Computed properties of Mo2RhNi (P4/mmm)

Mo2RhNi was derived from Mo2RuNi (P4/mmm) by replacing Ru by Rh.

r2SCAN: meta-GGA DFT (our DFT code), gave the structure
PBEsol: plane-wave DFT (our DFT code), relaxed for itself

Computing times, on virtual CPUs of a shared AMD EPYC server
Method | k-points | One run
r2SCAN (our DFT code) | 9×9×9 | 19 s on 1 CPU
PBEsol (our DFT code) | 9×9×9 | 16 s on 1 CPU
rMS-RPBEl (VASP) | 9×9×9 | not given
r2SCAN+rVV10 (our DFT code) | 9×9×9 | 12 s on 1 CPU
HSE06 (our DFT code) | 7×7×7 | 46 s on 2 CPUs
RPA@r2SCAN (VASP) | n/a | not given
One run is the wall time to compute the 4-atom cell from scratch, at fixed geometry with those k-points, plus any analysis of its bands, orbitals and charges, which differs between methods. The RPA's time for a cell covers about twenty starts of its program, on the primitive cell and several k-meshes, which count as one run.

The properties listed below are for a state with no moment on Ni. The plasma energy is the unscreened one, from the bands' slopes on the Fermi surface, which was sampled on a fine grid of its own, and not on the k-mesh. It is not the plasmon's energy, which is shifted by transitions between bands. Among metals that have been measured, Drude fits to optical data mostly come within 10% of such values for simple and noble metals. They are up to about 40% lower for transition metals and their compounds, and lower still for strongly correlated ones. The mean over directions is a root mean square. The resistivity is only the part that phonons cause in a perfect, ordered crystal, by the Boltzmann equation with harmonic phonons and no thermal expansion. In tests, half of 74 compounds measured 1.1 to 2 times r2SCAN's value, or 1.2 to 2.1 times PBEsol's, in part from their defects. A quarter measured more, carbides often several times as much, and a few about a third less than was computed. The mean over directions is the inverse of the mean conductivity, and is near a polycrystal's value.

The crystal is tetragonal (P4/mmm). Its primitive cell in extended XYZ format, in Å:
4
Lattice="3.7611 0 0 0 3.7611 0 0 0 3.8824" pbc="T T T"
Ni 0 0 0
Mo 0 1.881 1.941
Mo 1.881 0 1.941
Rh 1.881 1.881 0

Property | r2SCAN | PBEsol
Formation energy (eV/atom) | −0.062 | −0.098
Volume per atom (Å³) | 13.73 | 13.52
Resistivity from phonons at 300 K (mean over directions), in μΩ cm | 16.4 | 14.9
Drude plasma energy (mean over directions), in eV | 5.94 | 5.99

It has no band gap in r2SCAN, and the states at the Fermi level are mainly Mo d, Ni d and Rh d. It has none in HSE06 either.

At 0 K, r2SCAN finds no imaginary vibration in a supercell of 256 atoms. The RPA's numerical error is about 5 meV per atom in a crystal with a clear gap and 15 in one without, or at times three times that, so it doesn't resolve smaller differences. Its formation energies count from magnetic elements whose own energies can be 0.1 to 0.2 eV per atom off. In RPA@r2SCAN (VASP), at the r2SCAN geometry, this crystal's formation energy from the elements is −0.056 eV/atom.